Relaxed structures: CaC2

Hydrostatic pressure was applied to CaC2. The atoms and the lattice relaxed at each pressure.

CaC2 (I4/mmm), relaxed in PBEsol+D3(BJ) (Quantum ESPRESSO):
{"group": "I4/mmm", "cell": {"a": 3.769, "c": 6.299}, "sites": [["C", "4e", 0, 0, 0.3999], ["Ca", "2a", 0, 0, 0]]}

CaC2 (I4/mmm), at 2 GPa, relaxed in PBEsol (VASP):
{"group": "I4/mmm", "cell": {"a": 3.776, "c": 6.308}, "sites": [["C", "4e", 0, 0, 0.4001], ["Ca", "2a", 0, 0, 0]]}

CaC2 (I4/mmm), at 2 GPa, relaxed in PBEsol+D3(BJ) (Quantum ESPRESSO):
{"group": "I4/mmm", "cell": {"a": 3.725, "c": 6.262}, "sites": [["C", "4e", 0, 0, 0.3994], ["Ca", "2a", 0, 0, 0]]}

CaC2 (I4/mmm), at 4 GPa, relaxed in PBEsol (VASP):
{"group": "I4/mmm", "cell": {"a": 3.734, "c": 6.273}, "sites": [["C", "4e", 0, 0, 0.3996], ["Ca", "2a", 0, 0, 0]]}

CaC2 (I4/mmm), at 4 GPa, relaxed in PBEsol+D3(BJ) (Quantum ESPRESSO):
{"group": "I4/mmm", "cell": {"a": 3.687, "c": 6.228}, "sites": [["C", "4e", 0, 0, 0.3989], ["Ca", "2a", 0, 0, 0]]}

CaC2 (I4/mmm), at 6 GPa, relaxed in PBEsol (VASP):
{"group": "I4/mmm", "cell": {"a": 3.697, "c": 6.241}, "sites": [["C", "4e", 0, 0, 0.3992], ["Ca", "2a", 0, 0, 0]]}

CaC2 (I4/mmm), at 6 GPa, relaxed in PBEsol+D3(BJ) (Quantum ESPRESSO):
{"group": "I4/mmm", "cell": {"a": 3.652, "c": 6.197}, "sites": [["C", "4e", 0, 0, 0.3985], ["Ca", "2a", 0, 0, 0]]}

CaC2 (I4/mmm), at 8 GPa, relaxed in PBEsol (VASP):
{"group": "I4/mmm", "cell": {"a": 3.663, "c": 6.21}, "sites": [["C", "4e", 0, 0, 0.3988], ["Ca", "2a", 0, 0, 0]]}

CaC2 (I4/mmm), at 8 GPa, relaxed in PBEsol+D3(BJ) (Quantum ESPRESSO):
{"group": "I4/mmm", "cell": {"a": 3.621, "c": 6.168}, "sites": [["C", "4e", 0, 0, 0.3981], ["Ca", "2a", 0, 0, 0]]}
